Relaxed structures: Tc

In pure Tc, every Tc atom was replaced by Cu, Ag or Re. Each began in the structure of Tc, and the atoms and the lattice relaxed within its symmetry.

Tc (Fm-3m), relaxed in LDA (VASP):
{"group": "Fm-3m", "cell": {"a": 3.813}, "sites": [["Tc", "4a", 0, 0, 0]]}

Tc (Fm-3m), relaxed in rev-vdW-DF2 (CP2K):
{"group": "Fm-3m", "cell": {"a": 3.859}, "sites": [["Tc", "4a", 0, 0, 0]]}

Cu (Fm-3m), relaxed in rev-vdW-DF2 (CP2K):
{"group": "Fm-3m", "cell": {"a": 3.637}, "sites": [["Cu", "4a", 0, 0, 0]]}

Ag (Fm-3m), relaxed in rev-vdW-DF2 (CP2K):
{"group": "Fm-3m", "cell": {"a": 4.14}, "sites": [["Ag", "4a", 0, 0, 0]]}

Re (Fm-3m), relaxed in r2SCAN (VASP):
{"group": "Fm-3m", "cell": {"a": 3.892}, "sites": [["Re", "4a", 0, 0, 0]]}
